Relaxed structures: GdScO3

In GdScO3, every Gd atom was replaced by Al, Y or Lu. Each began in the structure of GdScO3, and the atoms and the lattice relaxed within its symmetry.

AlScO3 (Pnma), unstable to distortion according to a learned potential, relaxed in PBE (VASP):
{"group": "Pnma", "cell": {"a": 5.143, "b": 8.205, "c": 5.128}, "sites": [["Al", "4c", 0.0042, 0.25, 0.9785], ["O", "4c", 0.162, 0.25, 0.649], ["O", "8d", 0.1562, 0.0867, 0.1493], ["Sc", "4b", 0, 0, 0.5]]}

YScO3 (Pnma), relaxed in PBE (VASP):
{"group": "Pnma", "cell": {"a": 5.741, "b": 7.995, "c": 5.454}, "sites": [["O", "4c", 0.0587, 0.25, 0.6315], ["O", "8d", 0.1942, 0.0692, 0.1916], ["Sc", "4b", 0, 0, 0.5], ["Y", "4c", 0.0617, 0.75, 0.9797]]}

LuScO3 (Pnma), relaxed in PBE (VASP):
{"group": "Pnma", "cell": {"a": 5.693, "b": 7.999, "c": 5.39}, "sites": [["Lu", "4c", 0.0627, 0.75, 0.9766], ["O", "4c", 0.0639, 0.25, 0.6389], ["O", "8d", 0.1935, 0.0733, 0.1904], ["Sc", "4b", 0, 0, 0.5]]}

LuScO3 (Pnma), held on the lattice of GdScO3, relaxed in PBE (VASP):
{"group": "Pnma", "cell": {"a": 5.783, "b": 8.025, "c": 5.517}, "sites": [["Lu", "4c", 0.0589, 0.75, 0.9803], ["O", "4c", 0.0664, 0.25, 0.6391], ["O", "8d", 0.1917, 0.0722, 0.1906], ["Sc", "4b", 0, 0, 0.5]]}
